Relaxed structures: PdSe2

In PdSe2, one Se atom in 16 was replaced by P, S or Te. All runs used one cell of 24 atoms, in which the atoms and the lattice relaxed.

S substituting for Se in PdSe2 (Pa-3), 1 in 16, relaxed in PBE (VASP):
{"group": "R3", "cell": {"a": 8.841, "c": 21.642}, "sites": [["Pd", "3a", 0, 0, 0.5], ["Pd", "3a", 0, 0, 0.9996], ["Pd", "9b", 0.0005, 0.5003, 0.4995], ["Pd", "9b", 0.1696, 0.3401, 0.334], ["S", "3a", 0, 0, 0.6964], ["Se", "3a", 0, 0, 0.1952], ["Se", "3a", 0, 0, 0.3077], ["Se", "3a", 0, 0, 0.8016], ["Se", "9b", 0.016, 0.7581, 0.0644], ["Se", "9b", 0.0166, 0.7583, 0.5647], ["Se", "9b", 0.0912, 0.4077, 0.6019], ["Se", "9b", 0.0918, 0.4082, 0.1019]]}

Te substituting for Se in PdSe2 (Pa-3), 1 in 16, relaxed in PBE (VASP):
{"group": "R3", "cell": {"a": 8.914, "c": 21.775}, "sites": [["Pd", "3a", 0, 0, 0.0001], ["Pd", "3a", 0, 0, 0.5002], ["Pd", "9b", 0.0073, 0.5041, 0.9998], ["Pd", "9b", 0.1671, 0.3347, 0.8336], ["Se", "3a", 0, 0, 0.1923], ["Se", "3a", 0, 0, 0.3045], ["Se", "3a", 0, 0, 0.8114], ["Se", "9b", 0.0178, 0.7583, 0.564], ["Se", "9b", 0.0182, 0.7599, 0.0648], ["Se", "9b", 0.0921, 0.4083, 0.1026], ["Se", "9b", 0.0923, 0.4089, 0.602], ["Te", "3a", 0, 0, 0.6911]]}
